Relaxed structures: CdS

A uniaxial stress strained CdS along [111]. Positive strain is tensile. The atoms and the rest of the lattice relaxed, so that the only stress is the imposed one.

CdS (Fm-3m), relaxed in PBEsol+D3(BJ) (GPAW):
{"group": "Fm-3m", "cell": {"a": 5.332}, "sites": [["Cd", "4a", 0, 0, 0], ["S", "4b", 0, 0, 0.5]]}

CdS (Fm-3m), relaxed in MS-B86bl (VASP):
{"group": "Fm-3m", "cell": {"a": 5.492}, "sites": [["Cd", "4a", 0, 0, 0], ["S", "4b", 0, 0, 0.5]]}

CdS (Fm-3m), relaxed in PBEsol+D3 (SIESTA):
{"group": "Fm-3m", "cell": {"a": 5.374}, "sites": [["Cd", "4a", 0, 0, 0], ["S", "4b", 0, 0, 0.5]]}

CdS (Fm-3m), -1% uniaxial strain along [111], relaxed in r2SCAN (VASP):
{"group": "R-3m", "cell": {"a": 3.873, "c": 9.362}, "sites": [["Cd", "3a", 0, 0, 0], ["S", "3b", 0, 0, 0.5]]}

CdS (Fm-3m), -1% uniaxial strain along [111], relaxed in PBEsol (Quantum ESPRESSO):
{"group": "R-3m", "cell": {"a": 3.835, "c": 9.27}, "sites": [["Cd", "3a", 0, 0, 0], ["S", "3b", 0, 0, 0.5]]}

CdS (Fm-3m), -1% uniaxial strain along [111], relaxed in PBEsol+D3(BJ) (GPAW):
{"group": "R-3m", "cell": {"a": 3.783, "c": 9.143}, "sites": [["Cd", "3a", 0, 0, 0], ["S", "3b", 0, 0, 0.5]]}

CdS (Fm-3m), -1% uniaxial strain along [111], relaxed in MS-B86bl (VASP):
{"group": "R-3m", "cell": {"a": 3.895, "c": 9.416}, "sites": [["Cd", "3a", 0, 0, 0], ["S", "3b", 0, 0, 0.5]]}

CdS (Fm-3m), -1% uniaxial strain along [111], relaxed in PBEsol+D3 (SIESTA):
{"group": "R-3m", "cell": {"a": 3.813, "c": 9.214}, "sites": [["Cd", "3a", 0, 0, 0], ["S", "3b", 0, 0, 0.5]]}

CdS (Fm-3m), -0.5% uniaxial strain along [111], relaxed in r2SCAN (VASP):
{"group": "R-3m", "cell": {"a": 3.867, "c": 9.409}, "sites": [["Cd", "3a", 0, 0, 0], ["S", "3b", 0, 0, 0.5]]}

CdS (Fm-3m), -0.5% uniaxial strain along [111], relaxed in PBEsol (Quantum ESPRESSO):
{"group": "R-3m", "cell": {"a": 3.829, "c": 9.317}, "sites": [["Cd", "3a", 0, 0, 0], ["S", "3b", 0, 0, 0.5]]}

CdS (Fm-3m), -0.5% uniaxial strain along [111], relaxed in PBEsol+D3(BJ) (GPAW):
{"group": "R-3m", "cell": {"a": 3.777, "c": 9.189}, "sites": [["Cd", "3a", 0, 0, 0], ["S", "3b", 0, 0, 0.5]]}

CdS (Fm-3m), -0.5% uniaxial strain along [111], relaxed in MS-B86bl (VASP):
{"group": "R-3m", "cell": {"a": 3.889, "c": 9.464}, "sites": [["Cd", "3a", 0, 0, 0], ["S", "3b", 0, 0, 0.5]]}

CdS (Fm-3m), -0.5% uniaxial strain along [111], relaxed in PBEsol+D3 (SIESTA):
{"group": "R-3m", "cell": {"a": 3.806, "c": 9.261}, "sites": [["Cd", "3a", 0, 0, 0], ["S", "3b", 0, 0, 0.5]]}

CdS (Fm-3m), +0.5% uniaxial strain along [111], relaxed in r2SCAN (VASP):
{"group": "R-3m", "cell": {"a": 3.855, "c": 9.504}, "sites": [["Cd", "3a", 0, 0, 0], ["S", "3b", 0, 0, 0.5]]}

CdS (Fm-3m), +0.5% uniaxial strain along [111], relaxed in PBEsol (Quantum ESPRESSO):
{"group": "R-3m", "cell": {"a": 3.817, "c": 9.411}, "sites": [["Cd", "3a", 0, 0, 0], ["S", "3b", 0, 0, 0.5]]}

CdS (Fm-3m), +0.5% uniaxial strain along [111], relaxed in PBEsol+D3(BJ) (GPAW):
{"group": "R-3m", "cell": {"a": 3.764, "c": 9.281}, "sites": [["Cd", "3a", 0, 0, 0], ["S", "3b", 0, 0, 0.5]]}

CdS (Fm-3m), +0.5% uniaxial strain along [111], relaxed in MS-B86bl (VASP):
{"group": "R-3m", "cell": {"a": 3.877, "c": 9.559}, "sites": [["Cd", "3a", 0, 0, 0], ["S", "3b", 0, 0, 0.5]]}

CdS (Fm-3m), +0.5% uniaxial strain along [111], relaxed in PBEsol+D3 (SIESTA):
{"group": "R-3m", "cell": {"a": 3.794, "c": 9.354}, "sites": [["Cd", "3a", 0, 0, 0], ["S", "3b", 0, 0, 0.5]]}

CdS (Fm-3m), +1% uniaxial strain along [111], relaxed in r2SCAN (VASP):
{"group": "R-3m", "cell": {"a": 3.849, "c": 9.551}, "sites": [["Cd", "3a", 0, 0, 0], ["S", "3b", 0, 0, 0.5]]}

CdS (Fm-3m), +1% uniaxial strain along [111], relaxed in PBEsol (Quantum ESPRESSO):
{"group": "R-3m", "cell": {"a": 3.811, "c": 9.458}, "sites": [["Cd", "3a", 0, 0, 0], ["S", "3b", 0, 0, 0.5]]}

CdS (Fm-3m), +1% uniaxial strain along [111], relaxed in PBEsol+D3(BJ) (GPAW):
{"group": "R-3m", "cell": {"a": 3.758, "c": 9.327}, "sites": [["Cd", "3a", 0, 0, 0], ["S", "3b", 0, 0, 0.5]]}

CdS (Fm-3m), +1% uniaxial strain along [111], relaxed in MS-B86bl (VASP):
{"group": "R-3m", "cell": {"a": 3.872, "c": 9.607}, "sites": [["Cd", "3a", 0, 0, 0], ["S", "3b", 0, 0, 0.5]]}

CdS (Fm-3m), +1% uniaxial strain along [111], relaxed in PBEsol+D3 (SIESTA):
{"group": "R-3m", "cell": {"a": 3.788, "c": 9.4}, "sites": [["Cd", "3a", 0, 0, 0], ["S", "3b", 0, 0, 0.5]]}

CdS (Fm-3m), +1% uniaxial strain along [111], other dimensions held, relaxed in r2SCAN (VASP):
{"group": "R-3m", "cell": {"a": 3.861, "c": 9.551}, "sites": [["Cd", "3a", 0, 0, 0], ["S", "3b", 0, 0, 0.5]]}

CdS (Fm-3m), +1% uniaxial strain along [111], other dimensions held, relaxed in PBEsol (Quantum ESPRESSO):
{"group": "R-3m", "cell": {"a": 3.823, "c": 9.458}, "sites": [["Cd", "3a", 0, 0, 0], ["S", "3b", 0, 0, 0.5]]}

CdS (Fm-3m), +1% uniaxial strain along [111], other dimensions held, relaxed in PBEsol+D3(BJ) (GPAW):
{"group": "R-3m", "cell": {"a": 3.77, "c": 9.327}, "sites": [["Cd", "3a", 0, 0, 0], ["S", "3b", 0, 0, 0.5]]}

CdS (Fm-3m), +1% uniaxial strain along [111], other dimensions held, relaxed in MS-B86bl (VASP):
{"group": "R-3m", "cell": {"a": 3.883, "c": 9.607}, "sites": [["Cd", "3a", 0, 0, 0], ["S", "3b", 0, 0, 0.5]]}

CdS (Fm-3m), +1% uniaxial strain along [111], other dimensions held, relaxed in PBEsol+D3 (SIESTA):
{"group": "R-3m", "cell": {"a": 3.8, "c": 9.4}, "sites": [["Cd", "3a", 0, 0, 0], ["S", "3b", 0, 0, 0.5]]}
